Trigonal Zr7Cr6 from first principles

Zr7Cr6 was modelled from Ta7Cr6 (R-3m) by replacing Ta by Zr.

How was it computed?
We optimised the atoms and lattice with plane-wave r2SCAN in VASP, keeping the symmetry. We then ran mTASK (VASP) on the result. For comparison we relaxed it with PBEsol (Quantum ESPRESSO) and the machine-learned potential MACE-MPA-0.

Computing times, on virtual CPUs of a shared Intel Xeon server
Method | k-points | One run
r2SCAN (VASP) | 8×8×8 | not given
r2SCAN (GPAW) | 8×8×8 | 73 min on 8 CPUs
PBEsol (Quantum ESPRESSO) | 8×8×8 | not given
mTASK (VASP) | 8×8×8 | not given
MACE-MPA-0 | n/a | under 1 s on 1 CPU
PBEsol+DMFT (w2dynamics) | 8×8×8 | not given
One run is the wall time to compute the 13-atom cell from scratch, at fixed geometry with those k-points, plus any analysis of its bands, orbitals and charges, which differs between methods. DMFT's k-points and times are for primitive cells, which can have fewer atoms, and one run covers its bands and all the iterations of its loop.

The properties listed below are for a state with no moment on Cr. mTASK is a more strongly nonlocal form of the meta-GGA TASK, made for the gaps of low-dimensional materials. The density of states is a broadened average over interpolated bands, and can be 20% or more from the value at the Fermi level itself.

Where are the atoms?
data_Zr7Cr6
_symmetry_space_group_name_H-M 'R-3m'
_symmetry_Int_Tables_number 166
_cell_length_a 5.062
_cell_length_b 5.062
_cell_length_c 30.067
_cell_angle_alpha 90
_cell_angle_beta 90
_cell_angle_gamma 120
loop_
_atom_site_label
_atom_site_fract_x
_atom_site_fract_y
_atom_site_fract_z
Cr1 0.3468 0.1734 0.0754
Zr1 0 0 0
Zr2 0 0 0.1674
Zr3 0 0 0.3524
Zr4 0 0 0.4537

What is known of its stability?
At 0 K, MACE-MPA-0 finds no imaginary vibration in a supercell of 52 atoms. In r2SCAN it is unstable against its elements.

What does the calculation predict?
Method | Formation energy (eV/atom) | Volume per atom (Å³) | Bulk modulus (GPa) | Density of states within 0.4 eV of E_F (states/eV per atom)
r2SCAN | 0.307 | 17.11 | n/a | 1.16
PBEsol | 0.124 | 16.63 | n/a | 1.17
MACE-MPA-0 | 0.159 | 17.94 | 108 | n/a
mTASK | n/a | n/a | n/a | 1.06

It has no band gap in r2SCAN, and the states at the Fermi level are mainly Cr d and Zr d. Dynamical mean-field theory (PBEsol+DMFT in w2dynamics; U = 4.5 eV and J = 0.7 eV on Cr d) describes the paramagnet at 600 K. Such results depend on U and J. The paramagnet is a Fermi liquid. It has a mass enhancement of 1.3 and no large unscreened d moment.